Relaxed structures: Be3CdZn3S7

In Be3CdZn3S7, every S atom was replaced by Se or Te. Each began in the structure of Be3CdZn3S7, and the atoms and the lattice relaxed within its symmetry.

Be3CdZn3S7 (R3m), relaxed in r2SCAN+D3(BJ)-ATM:
{"group": "R3m", "cell": {"a": 3.673, "c": 64.203}, "sites": [["Be", "3a", 0, 0, 0.1434], ["Be", "3a", 0, 0, 0.4343], ["Be", "3a", 0, 0, 0.5686], ["Cd", "3a", 0, 0, 0.7162], ["S", "3a", 0, 0, 0.1109], ["S", "3a", 0, 0, 0.2451], ["S", "3a", 0, 0, 0.4021], ["S", "3a", 0, 0, 0.5362], ["S", "3a", 0, 0, 0.6775], ["S", "3a", 0, 0, 0.8201], ["S", "3a", 0, 0, 0.9614], ["Zn", "3a", 0, 0, 0.2811], ["Zn", "3a", 0, 0, 0.856], ["Zn", "3a", 0, 0, 0.9971]]}

Be3CdZn3Se7 (R3m), relaxed in PBEsol:
{"group": "R3m", "cell": {"a": 3.864, "c": 67.266}, "sites": [["Be", "3a", 0, 0, 0.1434], ["Be", "3a", 0, 0, 0.434], ["Be", "3a", 0, 0, 0.5689], ["Cd", "3a", 0, 0, 0.7161], ["Se", "3a", 0, 0, 0.1105], ["Se", "3a", 0, 0, 0.2454], ["Se", "3a", 0, 0, 0.4013], ["Se", "3a", 0, 0, 0.5361], ["Se", "3a", 0, 0, 0.6777], ["Se", "3a", 0, 0, 0.82], ["Se", "3a", 0, 0, 0.9616], ["Zn", "3a", 0, 0, 0.2815], ["Zn", "3a", 0, 0, 0.856], ["Zn", "3a", 0, 0, 0.9975]]}

Be3CdZn3Te7 (R3m), relaxed in PBEsol:
{"group": "R3m", "cell": {"a": 4.185, "c": 72.508}, "sites": [["Be", "3a", 0, 0, 0.1435], ["Be", "3a", 0, 0, 0.4332], ["Be", "3a", 0, 0, 0.5694], ["Cd", "3a", 0, 0, 0.7158], ["Te", "3a", 0, 0, 0.11], ["Te", "3a", 0, 0, 0.2461], ["Te", "3a", 0, 0, 0.4], ["Te", "3a", 0, 0, 0.536], ["Te", "3a", 0, 0, 0.6776], ["Te", "3a", 0, 0, 0.8202], ["Te", "3a", 0, 0, 0.9619], ["Zn", "3a", 0, 0, 0.2822], ["Zn", "3a", 0, 0, 0.8562], ["Zn", "3a", 0, 0, 0.9979]]}

Be3CdZn3Te7 (R3m), relaxed in r2SCAN+D3(BJ)-ATM:
{"group": "R3m", "cell": {"a": 4.201, "c": 72.854}, "sites": [["Be", "3a", 0, 0, 0.4306], ["Be", "3a", 0, 0, 0.5668], ["Be", "3a", 0, 0, 0.8565], ["Cd", "3a", 0, 0, 0.2843], ["Te", "3a", 0, 0, 0.0381], ["Te", "3a", 0, 0, 0.1797], ["Te", "3a", 0, 0, 0.3225], ["Te", "3a", 0, 0, 0.4639], ["Te", "3a", 0, 0, 0.6001], ["Te", "3a", 0, 0, 0.7538], ["Te", "3a", 0, 0, 0.89], ["Zn", "3a", 0, 0, 0.0022], ["Zn", "3a", 0, 0, 0.1437], ["Zn", "3a", 0, 0, 0.7178]]}

Be3CdZn3Se7 (R3m), held on the lattice of Be3CdZn3S7, relaxed in r2SCAN:
{"group": "R3m", "cell": {"a": 3.689, "c": 64.399}, "sites": [["Be", "3a", 0, 0, 0.1439], ["Be", "3a", 0, 0, 0.4349], ["Be", "3a", 0, 0, 0.5691], ["Cd", "3a", 0, 0, 0.7158], ["Se", "3a", 0, 0, 0.1108], ["Se", "3a", 0, 0, 0.2449], ["Se", "3a", 0, 0, 0.4022], ["Se", "3a", 0, 0, 0.5363], ["Se", "3a", 0, 0, 0.6775], ["Se", "3a", 0, 0, 0.8198], ["Se", "3a", 0, 0, 0.9613], ["Zn", "3a", 0, 0, 0.2808], ["Zn", "3a", 0, 0, 0.8557], ["Zn", "3a", 0, 0, 0.997]]}

Be3CdZn3Se7 (R3m), held on the lattice of Be3CdZn3S7, relaxed in PBEsol:
{"group": "R3m", "cell": {"a": 3.664, "c": 63.947}, "sites": [["Be", "3a", 0, 0, 0.144], ["Be", "3a", 0, 0, 0.4351], ["Be", "3a", 0, 0, 0.5691], ["Cd", "3a", 0, 0, 0.7159], ["Se", "3a", 0, 0, 0.1108], ["Se", "3a", 0, 0, 0.2446], ["Se", "3a", 0, 0, 0.4024], ["Se", "3a", 0, 0, 0.5363], ["Se", "3a", 0, 0, 0.6777], ["Se", "3a", 0, 0, 0.8196], ["Se", "3a", 0, 0, 0.9613], ["Zn", "3a", 0, 0, 0.2806], ["Zn", "3a", 0, 0, 0.8556], ["Zn", "3a", 0, 0, 0.9971]]}
